Relaxed structures: Ta3Mo

The outermost plane of Ta on both faces of a (001) film of Ta3Mo was replaced by Nb, Hf or W. The film has 16 atoms in its cell. They relaxed, at the in-plane lattice that an earlier step gave it.

A (001) film of Ta3Mo, about 11 Å thick ({332} on the underlying cubic axes), relaxed in PBEsol:
16
Lattice="5.3774 0 0 0 4.5834 0 0 0 23.3223" pbc="T T F"
Ta 4.465 1.146 6.756
Mo 3.064 3.438 7.321
Ta 1.724 1.146 7.919
Ta 0.1 3.438 8.42
Ta 4.157 1.146 9.325
Ta 2.608 3.438 9.959
Mo 1.174 1.146 10.612
Ta 5.186 3.438 11.307
Ta 3.546 1.146 12.015
Mo 2.181 3.438 12.71
Ta 0.747 1.146 13.363
Ta 4.575 3.438 13.997
Ta 3.254 1.146 14.902
Ta 1.631 3.438 15.403
Mo 0.29 1.146 16.001
Ta 4.267 3.438 16.566

A (001) film of Ta3Mo, about 11 Å thick ({332} on the underlying cubic axes), with Nb for the outermost Ta, relaxed in PBEsol:
16
Lattice="5.3774 0 0 0 4.5834 0 0 0 22.8107" pbc="T T F"
Nb 4.446 1.146 6.49
Mo 3.057 3.438 7.08
Ta 1.706 1.146 7.673
Ta 0.102 3.438 8.183
Ta 4.152 1.146 9.059
Ta 2.609 3.438 9.706
Mo 1.17 1.146 10.357
Ta 5.186 3.438 11.058
Ta 3.546 1.146 11.753
Mo 2.185 3.438 12.453
Ta 0.746 1.146 13.104
Ta 4.581 3.438 13.752
Ta 3.252 1.146 14.628
Ta 1.649 3.438 15.138
Mo 0.298 1.146 15.731
Nb 4.286 3.438 16.32

A (001) film of Ta3Mo, about 11 Å thick ({332} on the underlying cubic axes), with Hf for the outermost Ta, relaxed in PBEsol:
16
Lattice="5.3774 0 0 0 4.5834 0 0 0 22.8107" pbc="T T F"
Hf 4.517 1.146 6.302
Mo 3.05 3.438 7.079
Ta 1.754 1.146 7.684
Ta 0.114 3.438 8.165
Ta 4.207 1.146 9.06
Ta 2.632 3.438 9.697
Mo 1.185 1.146 10.357
Ta 5.182 3.438 11.029
Ta 3.55 1.146 11.782
Mo 2.17 3.438 12.453
Ta 0.723 1.146 13.114
Ta 4.526 3.438 13.751
Ta 3.241 1.146 14.646
Ta 1.601 3.438 15.127
Mo 0.305 1.146 15.731
Hf 4.215 3.438 16.508

A (001) film of Ta3Mo, about 11 Å thick ({332} on the underlying cubic axes), with W for the outermost Ta, relaxed in PBEsol:
16
Lattice="5.3774 0 0 0 4.5834 0 0 0 22.8107" pbc="T T F"
W 4.468 1.146 6.616
Mo 3.087 3.438 7.067
Ta 1.713 1.146 7.643
Ta 0.11 3.438 8.149
Ta 4.142 1.146 9.073
Ta 2.601 3.438 9.706
Mo 1.181 1.146 10.355
Ta 5.189 3.438 11.044
Ta 3.543 1.146 11.766
Mo 2.173 3.438 12.456
Ta 0.753 1.146 13.105
Ta 4.59 3.438 13.737
Ta 3.244 1.146 14.662
Ta 1.642 3.438 15.168
Mo 0.268 1.146 15.744
W 4.264 3.438 16.195
